LaNi4Au (P-6m2)

LaNi4Au was built from LaNi4Cu (P-6m2) by replacing Cu by Au.

GPAW relaxed the cell in PBEsol, with GPAW's PBE PAW data sets, plane waves to 600 eV, Gaussian smearing of 0.1 eV. A copy was also relaxed with the machine-learned potential MACE-MPA-0 and r2SCAN (VASP).

Computing times, on virtual CPUs of a shared server
Method | k-points | One run
PBEsol (GPAW) | 8×8×9 | 2 min on 6 CPUs
r2SCAN (VASP) | 8×8×9 | not given
MACE-MPA-0 | n/a | under 1 s on 1 CPU
One run is the wall time to compute the 6-atom cell from scratch, at fixed geometry with those k-points, plus any analysis of its bands, orbitals and charges, which differs between methods.

The density of states is a broadened average over interpolated bands, and can be 20% or more from the value at the Fermi level itself. The spins were started parallel, and another order may lie lower.

The crystal is hexagonal (P-6m2). Its primitive cell in extended XYZ format, in Å:
6
Lattice="0 4.4312 2.5583 0 -4.4312 2.5583 4.0405 0 0" pbc="T T T"
Ni 0 -1.477 2.558
Ni 2.02 -0.776 3.772
Ni 2.02 -2.879 2.558
Ni 2.02 -0.776 1.345
Au 0 0 0
La 0 1.477 2.558

At 0 K, MACE-MPA-0 finds no imaginary vibration in a supercell of 48 atoms.

Property | Method and value
Formation energy (eV/atom) | PBEsol gives −0.276, MACE-MPA-0 gives −0.294
Spin moment per atom (μB) | PBEsol gives 0.16, r2SCAN gives 0.20
Volume per atom (Å³) | PBEsol gives 15.27, MACE-MPA-0 gives 16.02, r2SCAN gives 15.55
Bulk modulus (GPa) | MACE-MPA-0 gives 122
Density of states at E_F (states/eV per atom) | PBEsol gives 0.98, r2SCAN gives 0.79

It has no band gap in PBEsol, and the states at the Fermi level are mainly Ni d.